Relaxed structures: RuOsSe4

One point defect at a time was put into RuOsSe4: Ru vacancy; Os vacancy. The perfect cell has 24 atoms. Its lattice was held, and the atoms relaxed.

RuOsSe4 (P2/m), relaxed in r2SCAN (our DFT code):
{"group": "P2/m", "cell": {"a": 4.897, "b": 3.784, "c": 5.984, "beta": 90.0}, "sites": [["Os", "1h", 0.5, 0.5, 0.5], ["Ru", "1a", 0, 0, 0], ["Se", "2m", 0.2128, 0, 0.373], ["Se", "2n", 0.2887, 0.5, 0.8728]]}

RuOsSe4 (P2/m), relaxed in PBEsol (our DFT code):
{"group": "P2/m", "cell": {"a": 4.842, "b": 3.772, "c": 5.943, "beta": 90.03}, "sites": [["Os", "1h", 0.5, 0.5, 0.5], ["Ru", "1a", 0, 0, 0], ["Se", "2m", 0.2143, 0, 0.6282], ["Se", "2n", 0.286, 0.5, 0.1276]]}

RuOsSe4 (P2/m), relaxed in optPBE-vdW (VASP):
{"group": "P2/m", "cell": {"a": 4.97, "b": 3.83, "c": 6.064, "beta": 90.03}, "sites": [["Os", "1h", 0.5, 0.5, 0.5], ["Ru", "1a", 0, 0, 0], ["Se", "2m", 0.2147, 0, 0.6287], ["Se", "2n", 0.286, 0.5, 0.1284]]}

A neutral Ru vacancy in RuOsSe4 (P2/m), 24-atom cell, relaxed in r2SCAN (our DFT code):
{"group": "C2/m", "cell": {"a": 9.795, "b": 15.135, "c": 7.732, "beta": 129.3}, "sites": [["Os", "4h", 0, 0.1236, 0.5], ["Os", "4h", 0, 0.3728, 0.5], ["Ru", "2b", 0, 0.5, 0], ["Ru", "4g", 0, 0.2447, 0], ["Se", "4i", 0.0807, 0, 0.3709], ["Se", "4i", 0.0854, 0.5, 0.3774], ["Se", "8j", 0.0823, 0.2479, 0.3742], ["Se", "8j", 0.2067, 0.3742, 0.1238], ["Se", "8j", 0.2147, 0.1264, 0.1286]]}

A neutral Ru vacancy in RuOsSe4 (P2/m), 24-atom cell, relaxed in PBEsol (our DFT code):
{"group": "C2/m", "cell": {"a": 9.683, "b": 15.088, "c": 7.663, "beta": 129.15}, "sites": [["Os", "4h", 0, 0.127, 0.5], ["Os", "4h", 0, 0.3764, 0.5], ["Ru", "2b", 0, 0.5, 0], ["Ru", "4g", 0, 0.2449, 0], ["Se", "4i", 0.2076, 0, 0.624], ["Se", "4i", 0.2109, 0.5, 0.6326], ["Se", "8j", 0.0809, 0.3741, 0.8755], ["Se", "8j", 0.084, 0.1254, 0.8715], ["Se", "8j", 0.208, 0.2519, 0.6275]]}

A neutral Ru vacancy in RuOsSe4 (P2/m), 24-atom cell, relaxed in optPBE-vdW (VASP):
{"group": "C2/m", "cell": {"a": 9.941, "b": 15.319, "c": 7.839, "beta": 129.32}, "sites": [["Os", "4h", 0, 0.1274, 0.5], ["Os", "4h", 0, 0.3767, 0.5], ["Ru", "2b", 0, 0.5, 0], ["Ru", "4g", 0, 0.2445, 0], ["Se", "4i", 0.2079, 0, 0.6244], ["Se", "4i", 0.21, 0.5, 0.6318], ["Se", "8j", 0.0811, 0.3741, 0.8752], ["Se", "8j", 0.0836, 0.1253, 0.8703], ["Se", "8j", 0.2081, 0.2522, 0.6277]]}

A neutral Os vacancy in RuOsSe4 (P2/m), 24-atom cell, relaxed in r2SCAN (our DFT code):
{"group": "C2/m", "cell": {"a": 9.795, "b": 15.135, "c": 7.732, "beta": 129.3}, "sites": [["Os", "2d", 0, 0.5, 0.5], ["Os", "4h", 0, 0.2441, 0.5], ["Ru", "4g", 0, 0.1276, 0], ["Ru", "4g", 0, 0.377, 0], ["Se", "4i", 0.2092, 0, 0.1219], ["Se", "4i", 0.2113, 0.5, 0.1299], ["Se", "8j", 0.0822, 0.3743, 0.3764], ["Se", "8j", 0.0861, 0.1272, 0.3713], ["Se", "8j", 0.2082, 0.2523, 0.1251]]}

A neutral Os vacancy in RuOsSe4 (P2/m), 24-atom cell, relaxed in PBEsol (our DFT code):
{"group": "C2/m", "cell": {"a": 9.683, "b": 15.088, "c": 7.663, "beta": 129.15}, "sites": [["Os", "2d", 0, 0.5, 0.5], ["Os", "4h", 0, 0.2442, 0.5], ["Ru", "4g", 0, 0.1231, 0], ["Ru", "4g", 0, 0.3729, 0], ["Se", "4i", 0.0783, 0, 0.8666], ["Se", "4i", 0.0852, 0.5, 0.8775], ["Se", "8j", 0.081, 0.2479, 0.874], ["Se", "8j", 0.2055, 0.3742, 0.6253], ["Se", "8j", 0.2136, 0.126, 0.6296]]}

A neutral Os vacancy in RuOsSe4 (P2/m), 24-atom cell, relaxed in optPBE-vdW (VASP):
{"group": "C2/m", "cell": {"a": 9.941, "b": 15.319, "c": 7.839, "beta": 129.32}, "sites": [["Os", "2d", 0, 0.5, 0.5], ["Os", "4h", 0, 0.2438, 0.5], ["Ru", "4g", 0, 0.1226, 0], ["Ru", "4g", 0, 0.3723, 0], ["Se", "4i", 0.0786, 0, 0.8674], ["Se", "4i", 0.0853, 0.5, 0.8767], ["Se", "8j", 0.0811, 0.2476, 0.8735], ["Se", "8j", 0.2055, 0.3743, 0.6251], ["Se", "8j", 0.2138, 0.1261, 0.6304]]}
